Relaxed structures: Sc2Se2Te

Biaxial strain was applied to Sc2Se2Te in the (0001) plane. Positive strain is tensile. The atoms and the rest of the lattice relaxed, so that the only stress is the imposed one.

Sc2Se2Te (R3m), relaxed in PBE+D3(BJ) (VASP):
{"group": "R3m", "cell": {"a": 3.88, "c": 28.375}, "sites": [["Sc", "3a", 0, 0, 0.3905], ["Sc", "3a", 0, 0, 0.6028], ["Se", "3a", 0, 0, 0.7712], ["Se", "3a", 0, 0, 0.9961], ["Te", "3a", 0, 0, 0.2103]]}

Sc2Se2Te (R3m), -0.5% biaxial strain in the (0001) plane, relaxed in PBE+D3(BJ) (VASP):
{"group": "R3m", "cell": {"a": 3.861, "c": 28.452}, "sites": [["Sc", "3a", 0, 0, 0.3972], ["Sc", "3a", 0, 0, 0.6095], ["Se", "3a", 0, 0, 0.0039], ["Se", "3a", 0, 0, 0.2286], ["Te", "3a", 0, 0, 0.7899]]}

Sc2Se2Te (R3m), -1% biaxial strain in the (0001) plane, relaxed in PBE+D3(BJ) (VASP):
{"group": "R3m", "cell": {"a": 3.841, "c": 28.53}, "sites": [["Sc", "3a", 0, 0, 0.3905], ["Sc", "3a", 0, 0, 0.6027], ["Se", "3a", 0, 0, 0.7717], ["Se", "3a", 0, 0, 0.9961], ["Te", "3a", 0, 0, 0.2099]]}

Sc2Se2Te (R3m), -1.5% biaxial strain in the (0001) plane, relaxed in PBE+D3(BJ) (VASP):
{"group": "R3m", "cell": {"a": 3.822, "c": 28.603}, "sites": [["Sc", "3a", 0, 0, 0.3904], ["Sc", "3a", 0, 0, 0.6029], ["Se", "3a", 0, 0, 0.7719], ["Se", "3a", 0, 0, 0.996], ["Te", "3a", 0, 0, 0.2096]]}

Sc2Se2Te (R3m), -1.5% biaxial strain in the (0001) plane, other dimensions held, relaxed in PBE+D3(BJ) (VASP):
{"group": "R3m", "cell": {"a": 3.822, "c": 28.375}, "sites": [["Sc", "3a", 0, 0, 0.3906], ["Sc", "3a", 0, 0, 0.6027], ["Se", "3a", 0, 0, 0.7724], ["Se", "3a", 0, 0, 0.996], ["Te", "3a", 0, 0, 0.2091]]}
